Relaxed structures: SnO

Biaxial strain was applied to SnO in the (001) plane. Positive strain is tensile. The atoms and the rest of the lattice relaxed, so that the only stress is the imposed one.

SnO (P4/nmm), +0.5% biaxial strain in the (001) plane, relaxed in PBE+D3(BJ) (VASP):
{"group": "P4/nmm", "origin": 2, "cell": {"a": 3.857, "c": 4.73}, "sites": [["O", "2a", 0.25, 0.75, 0], ["Sn", "2c", 0.25, 0.25, 0.2442]]}

SnO (P4/nmm), +0.5% biaxial strain in the (001) plane, relaxed in r2SCAN+rVV10 (VASP):
{"group": "P4/nmm", "origin": 2, "cell": {"a": 3.819, "c": 4.737}, "sites": [["O", "2a", 0.25, 0.75, 0], ["Sn", "2c", 0.25, 0.25, 0.2416]]}

SnO (P4/nmm), +0.5% biaxial strain in the (001) plane, relaxed in LDA (CP2K):
{"group": "P4/nmm", "origin": 2, "cell": {"a": 3.794, "c": 4.662}, "sites": [["O", "2a", 0.25, 0.75, 0], ["Sn", "2c", 0.25, 0.25, 0.2442]]}

SnO (P4/nmm), +1% biaxial strain in the (001) plane, relaxed in PBE+D3(BJ) (VASP):
{"group": "P4/nmm", "origin": 2, "cell": {"a": 3.876, "c": 4.714}, "sites": [["O", "2a", 0.25, 0.75, 0], ["Sn", "2c", 0.25, 0.25, 0.2437]]}

SnO (P4/nmm), +1% biaxial strain in the (001) plane, relaxed in r2SCAN+rVV10 (VASP):
{"group": "P4/nmm", "origin": 2, "cell": {"a": 3.838, "c": 4.72}, "sites": [["O", "2a", 0.25, 0.75, 0], ["Sn", "2c", 0.25, 0.25, 0.2411]]}

SnO (P4/nmm), +1% biaxial strain in the (001) plane, relaxed in LDA (CP2K):
{"group": "P4/nmm", "origin": 2, "cell": {"a": 3.813, "c": 4.646}, "sites": [["O", "2a", 0.25, 0.75, 0], ["Sn", "2c", 0.25, 0.25, 0.2437]]}

SnO (P4/nmm), +1.5% biaxial strain in the (001) plane, relaxed in PBE+D3(BJ) (VASP):
{"group": "P4/nmm", "origin": 2, "cell": {"a": 3.895, "c": 4.697}, "sites": [["O", "2a", 0.25, 0.75, 0], ["Sn", "2c", 0.25, 0.25, 0.2431]]}

SnO (P4/nmm), +1.5% biaxial strain in the (001) plane, relaxed in r2SCAN+rVV10 (VASP):
{"group": "P4/nmm", "origin": 2, "cell": {"a": 3.857, "c": 4.702}, "sites": [["O", "2a", 0.25, 0.75, 0], ["Sn", "2c", 0.25, 0.25, 0.2407]]}

SnO (P4/nmm), +1.5% biaxial strain in the (001) plane, relaxed in LDA (CP2K):
{"group": "P4/nmm", "origin": 2, "cell": {"a": 3.831, "c": 4.63}, "sites": [["O", "2a", 0.25, 0.75, 0], ["Sn", "2c", 0.25, 0.25, 0.2432]]}

SnO (P4/nmm), +1.5% biaxial strain in the (001) plane, other dimensions held, relaxed in PBE+D3(BJ) (VASP):
{"group": "P4/nmm", "origin": 2, "cell": {"a": 3.895, "c": 4.746}, "sites": [["O", "2a", 0.25, 0.75, 0], ["Sn", "2c", 0.25, 0.25, 0.2411]]}

SnO (P4/nmm), +1.5% biaxial strain in the (001) plane, other dimensions held, relaxed in r2SCAN+rVV10 (VASP):
{"group": "P4/nmm", "origin": 2, "cell": {"a": 3.857, "c": 4.753}, "sites": [["O", "2a", 0.25, 0.75, 0], ["Sn", "2c", 0.25, 0.25, 0.2385]]}

SnO (P4/nmm), +1.5% biaxial strain in the (001) plane, other dimensions held, relaxed in LDA (CP2K):
{"group": "P4/nmm", "origin": 2, "cell": {"a": 3.831, "c": 4.675}, "sites": [["O", "2a", 0.25, 0.75, 0], ["Sn", "2c", 0.25, 0.25, 0.2413]]}
